Relaxed structures: Be2SeTe

Films of Be2SeTe with (110) faces were cut to different thicknesses. Each has the bulk's composition, and bare surfaces. The in-plane lattice was held at the bulk's, and all atoms relaxed.

Be2SeTe (I-42d), relaxed in HSE06:
{"group": "I-42d", "cell": {"a": 5.391, "c": 10.767}, "sites": [["Be", "8d", 0.2224, 0.75, 0.625], ["Se", "4b", 0, 0, 0.5], ["Te", "4a", 0, 0, 0]]}

The (110) surface of Be2SeTe (I-42d), 5.7 Å film, relaxed in HSE06:
12
Lattice="6.5964 -0.0004 0 -2.1898 6.2223 0 0 0 17.015" pbc="T T F"
Te 2.169 3.111 6.355
Se 6.557 0.054 6.591
Be 2.47 5.364 6.955
Be 0.095 2.165 7.066
Te 3.168 0.092 8.507
Be 3.198 2.506 8.539
Se 5.375 3.2 8.507
Be -1.289 5.484 8.476
Be 0.193 2.303 9.949
Be 2.369 5.223 10.06
Se 2.139 3.131 10.424
Te -0.011 0.032 10.66

The (110) surface of Be2SeTe (I-42d), 5.7 Å film, relaxed in PBEsol:
12
Lattice="6.5693 0.0001 0 -2.1804 6.1969 0 0 0 17.015" pbc="T T F"
Te 2.165 3.092 6.36
Se 6.537 0.051 6.577
Be 2.467 5.339 6.975
Be 0.097 2.152 7.085
Te 3.146 0.098 8.507
Be 3.175 2.507 8.546
Se 5.342 3.196 8.507
Be -1.297 5.469 8.469
Be 0.196 2.293 9.93
Be 2.366 5.196 10.04
Se 2.135 3.112 10.438
Te -0.003 0.03 10.655

The (110) surface of Be2SeTe (I-42d), 5.7 Å film, relaxed in r2SCAN:
12
Lattice="6.6239 -0.0011 0 -2.1996 6.248 0 0 0 17.015" pbc="T T F"
Te 2.177 3.126 6.341
Se 6.581 0.055 6.592
Be 2.48 5.387 6.945
Be 0.095 2.174 7.056
Te 3.184 0.09 8.507
Be 3.213 2.514 8.537
Se 5.401 3.21 8.507
Be -1.293 5.506 8.478
Be 0.192 2.312 9.959
Be 2.378 5.243 10.07
Se 2.145 3.145 10.423
Te 6.61 0.032 10.674

The (110) surface of Be2SeTe (I-42d), 7.6 Å film, relaxed in HSE06:
16
Lattice="6.5964 -0.0004 0 -2.1898 6.2223 0 0 0 18.9164" pbc="T T F"
Te 2.188 3.096 6.388
Se 6.566 0.051 6.515
Be 2.513 5.347 6.993
Be 0.131 2.127 7.129
Be -1.239 5.433 8.326
Te 3.206 0.057 8.533
Be 3.246 2.486 8.508
Se 5.41 3.179 8.526
Te 6.504 0.056 10.383
Be -0.052 2.486 10.409
Se 2.112 3.179 10.391
Be 2.059 5.433 10.591
Be 3.429 2.127 11.787
Be -0.786 5.348 11.924
Se 3.268 0.051 12.402
Te 5.486 3.096 12.528

The (110) surface of Be2SeTe (I-42d), 7.6 Å film, relaxed in PBEsol:
16
Lattice="6.5693 0.0001 0 -2.1804 6.1969 0 0 0 18.9164" pbc="T T F"
Te 2.185 3.077 6.397
Se 6.546 0.049 6.504
Be 2.512 5.321 7.018
Be 0.137 2.111 7.152
Be -1.243 5.415 8.323
Te 3.186 0.061 8.543
Be 3.226 2.484 8.521
Se 5.381 3.172 8.527
Te 6.471 0.061 10.373
Be -0.058 2.484 10.395
Se 2.097 3.172 10.389
Be 2.041 5.415 10.594
Be 3.421 2.111 11.764
Be -0.772 5.321 11.898
Se 3.262 0.049 12.413
Te 5.47 3.077 12.519

The (110) surface of Be2SeTe (I-42d), 7.6 Å film, relaxed in r2SCAN:
16
Lattice="6.6239 -0.0011 0 -2.1996 6.248 0 0 0 18.9164" pbc="T T F"
Te 2.195 3.111 6.374
Se 6.59 0.052 6.512
Be 2.522 5.37 6.977
Be 0.129 2.138 7.116
Be -1.243 5.454 8.322
Te 3.221 0.055 8.523
Be 3.261 2.494 8.501
Se 5.435 3.19 8.52
Te 6.533 0.054 10.393
Be -0.051 2.494 10.416
Se 2.123 3.19 10.397
Be 2.069 5.453 10.595
Be 3.44 2.137 11.801
Be -0.79 5.371 11.939
Se 3.278 0.053 12.404
Te 5.507 3.11 12.542

The (110) surface of Be2SeTe (I-42d), 9.5 Å film, relaxed in HSE06:
20
Lattice="6.5964 -0.0004 0 -2.1898 6.2223 0 0 0 20.8178" pbc="T T F"
Te 2.212 3.085 6.397
Se -0.009 0.032 6.529
Be 2.53 5.336 7.001
Be 0.15 2.115 7.1
Be -1.22 5.421 8.349
Te 3.217 0.055 8.534
Be 3.26 2.478 8.535
Se 5.422 3.169 8.473
Be -0.008 2.47 10.284
Te 6.542 0.038 10.409
Se 2.139 3.156 10.409
Be 2.074 5.41 10.534
Se 3.216 0.056 12.344
Be 3.151 2.324 12.283
Te 5.423 3.169 12.284
Be -1.113 5.573 12.468
Be 2.461 5.379 13.717
Be 0.213 2.065 13.817
Se 4.373 6.22 14.289
Te 2.23 3.111 14.421

The (110) surface of Be2SeTe (I-42d), 9.5 Å film, relaxed in PBEsol:
20
Lattice="6.5693 0.0001 0 -2.1804 6.1969 0 0 0 20.8178" pbc="T T F"
Te 2.21 3.066 6.407
Se -0.001 0.028 6.526
Be 2.53 5.308 7.03
Be 0.157 2.099 7.128
Be -1.222 5.402 8.355
Te 3.199 0.059 8.547
Be 3.242 2.475 8.547
Se 5.392 3.162 8.477
Be -0.011 2.466 10.275
Te 6.51 0.042 10.409
Se 2.126 3.147 10.409
Be 2.059 5.389 10.542
Se 3.196 0.061 12.341
Be 3.13 2.317 12.271
Te 5.395 3.16 12.271
Be -1.113 5.557 12.463
Be 2.461 5.352 13.69
Be 0.222 2.049 13.787
Se 4.362 6.188 14.292
Te 2.231 3.094 14.41

The (110) surface of Be2SeTe (I-42d), 9.5 Å film, relaxed in r2SCAN:
20
Lattice="6.6239 -0.0011 0 -2.1996 6.248 0 0 0 20.8178" pbc="T T F"
Te 2.219 3.1 6.379
Se 6.611 0.034 6.519
Be 2.539 5.359 6.983
Be 0.148 2.125 7.082
Be -1.225 5.443 8.339
Te 3.232 0.053 8.524
Be 3.275 2.487 8.526
Se 5.446 3.181 8.463
Be -0.007 2.48 10.284
Te 6.571 0.037 10.409
Se 2.149 3.168 10.409
Be 2.083 5.43 10.534
Be 3.165 2.332 12.292
Te 5.447 3.18 12.294
Se 3.232 0.054 12.354
Be -1.116 5.596 12.478
Be 2.469 5.402 13.736
Be 0.212 2.073 13.835
Se 6.587 0 14.298
Te 2.236 3.125 14.439

The (110) surface of Be2SeTe (I-42d), 11.4 Å film, relaxed in HSE06:
24
Lattice="6.5964 -0.0004 0 -2.1898 6.2223 0 0 0 22.7192" pbc="T T F"
Te 2.219 3.079 6.374
Se 0.001 0.024 6.538
Be 2.538 5.324 7.002
Be 0.163 2.109 7.103
Be -1.206 5.41 8.354
Te 3.229 0.045 8.539
Be 3.274 2.468 8.503
Se 5.435 3.159 8.482
Be 0.005 2.46 10.304
Te 6.544 0.033 10.409
Se 2.149 3.152 10.362
Be 2.084 5.402 10.555
Be 3.179 2.29 12.164
Te 5.449 3.144 12.31
Se 3.244 0.041 12.357
Be -1.09 5.571 12.416
Se 6.53 0.048 14.237
Te 2.134 3.156 14.18
Be 2.179 5.579 14.216
Be -0.111 2.299 14.365
Be -0.931 5.221 15.617
Be 3.633 2.213 15.718
Se -1.094 3.135 16.181
Te 1.124 6.19 16.346

The (110) surface of Be2SeTe (I-42d), 11.4 Å film, relaxed in PBEsol:
24
Lattice="6.5693 0.0001 0 -2.1804 6.1969 0 0 0 22.7192" pbc="T T F"
Te 2.217 3.059 6.386
Se 0.01 0.019 6.541
Be 2.538 5.296 7.033
Be 0.172 2.094 7.135
Be -1.208 5.39 8.364
Be 3.257 2.464 8.517
Se 5.407 3.151 8.492
Te 3.211 0.049 8.555
Be 0.002 2.455 10.302
Te 6.513 0.035 10.413
Se 2.136 3.143 10.364
Be 2.071 5.38 10.563
Be 3.161 2.282 12.156
Te 5.423 3.133 12.306
Se 3.227 0.044 12.355
Be -1.088 5.553 12.417
Se 6.497 0.053 14.227
Te 2.121 3.147 14.165
Be 2.166 5.563 14.202
Be -0.118 2.292 14.355
Be -0.918 5.192 15.585
Be 3.628 2.197 15.686
Se -1.08 3.117 16.179
Te 1.127 6.158 16.333

The (110) surface of Be2SeTe (I-42d), 11.4 Å film, relaxed in r2SCAN:
24
Lattice="6.6239 -0.0011 0 -2.1996 6.248 0 0 0 22.7192" pbc="T T F"
Te 2.226 3.094 6.352
Se -0.003 0.026 6.526
Be 2.547 5.347 6.98
Be 0.161 2.119 7.08
Be -1.211 5.431 8.341
Te 3.244 0.044 8.526
Be 3.289 2.477 8.49
Se 5.459 3.171 8.467
Be 0.006 2.47 10.298
Te 6.572 0.031 10.408
Se 2.158 3.164 10.358
Be 2.093 5.422 10.553
Be 3.192 2.298 12.166
Te 5.472 3.155 12.311
Se 3.258 0.04 12.361
Be -1.094 5.594 12.421
Te 2.144 3.168 14.194
Be 2.189 5.601 14.229
Se 6.559 0.047 14.253
Be -0.111 2.307 14.378
Be -0.939 5.243 15.639
Be 3.647 2.223 15.739
Se -1.103 3.15 16.193
Te 1.126 6.218 16.367
